Relaxed structures: TaW2Mo

In TaW2Mo, every Mo atom was replaced by Ti or Nb. Each began in the structure of TaW2Mo, and the atoms and the lattice relaxed within its symmetry.

TaW2Mo (Pmmm), relaxed in PBEsol (VASP):
{"group": "Pmmm", "cell": {"a": 3.176, "b": 4.476, "c": 4.505}, "sites": [["Mo", "1d", 0.5, 0, 0.5], ["Ta", "1g", 0, 0.5, 0.5], ["W", "1a", 0, 0, 0], ["W", "1f", 0.5, 0.5, 0]]}

TaW2Mo (Pmmm), relaxed in LDA (GPAW):
{"group": "Pmmm", "cell": {"a": 3.151, "b": 4.44, "c": 4.47}, "sites": [["Mo", "1d", 0.5, 0, 0.5], ["Ta", "1g", 0, 0.5, 0.5], ["W", "1a", 0, 0, 0], ["W", "1f", 0.5, 0.5, 0]]}

TaW2Nb (Pmmm), relaxed in LDA (GPAW):
{"group": "Pmmm", "cell": {"a": 3.176, "b": 4.494, "c": 4.504}, "sites": [["Nb", "1f", 0.5, 0.5, 0], ["Ta", "1g", 0, 0.5, 0.5], ["W", "1a", 0, 0, 0], ["W", "1d", 0.5, 0, 0.5]]}

TaW2Ti (Pmmm), held on the lattice of TaW2Mo, relaxed in PBEsol (VASP):
{"group": "Pmmm", "cell": {"a": 3.176, "b": 4.476, "c": 4.505}, "sites": [["Ta", "1g", 0, 0.5, 0.5], ["Ti", "1d", 0.5, 0, 0.5], ["W", "1a", 0, 0, 0], ["W", "1f", 0.5, 0.5, 0]]}

TaW2Ti (Pmmm), held on the lattice of TaW2Mo, relaxed in PBE (SIESTA):
{"group": "Pmmm", "cell": {"a": 3.209, "b": 4.52, "c": 4.552}, "sites": [["Ta", "1g", 0, 0.5, 0.5], ["Ti", "1d", 0.5, 0, 0.5], ["W", "1a", 0, 0, 0], ["W", "1f", 0.5, 0.5, 0]]}
